Crystal record: WTiRu2N2 (Imm2)

This crystal was built from WMoRu2N2 (Imm2; itself made from Mo2N by substitution) by replacing Mo by Ti.

How was it computed?
We optimised the atoms and lattice with plane-wave PBEsol in GPAW, keeping the symmetry. For comparison we relaxed it with the machine-learned potential MACE-MPA-0.

Computing times, on virtual CPUs of a shared server
Method | k-points | One run
PBEsol (GPAW) | 12×12×12 | 4.2 min on 8 CPUs
MACE-MPA-0 | n/a | under 1 s on 1 CPU
One run is the wall time to compute the 6-atom cell from scratch, at fixed geometry with those k-points, plus any analysis of its bands, orbitals and charges, which differs between methods.

The density of states is a broadened average over interpolated bands, and can be 20% or more from the value at the Fermi level itself.

Where are the atoms?
data_WTiRu2N2
_symmetry_space_group_name_H-M 'Imm2'
_symmetry_Int_Tables_number 44
_cell_length_a 4.024
_cell_length_b 4.033
_cell_length_c 8.543
_cell_angle_alpha 90
_cell_angle_beta 90
_cell_angle_gamma 90
loop_
_atom_site_label
_atom_site_fract_x
_atom_site_fract_y
_atom_site_fract_z
N1 0.5 0 0.22
N2 0 0 0.4895
Ti1 0 0 0.2424
Ru1 0 0.5 0.0359
Ru2 0 0 0.7839
W1 0 0.5 0.4783

What is known of its stability?
At 0 K, MACE-MPA-0 finds no imaginary vibration in a supercell of 48 atoms.

What does the calculation predict?
Property | PBEsol | MACE-MPA-0
Formation energy (eV/atom) | −0.374 | −0.339
Volume per atom (Å³) | 11.55 | 11.78
Bulk modulus (GPa) | n/a | 193
Density of states at E_F (states/eV per atom) | 0.23 | n/a

It has no band gap in PBEsol, and the states at the Fermi level are mainly Ru d.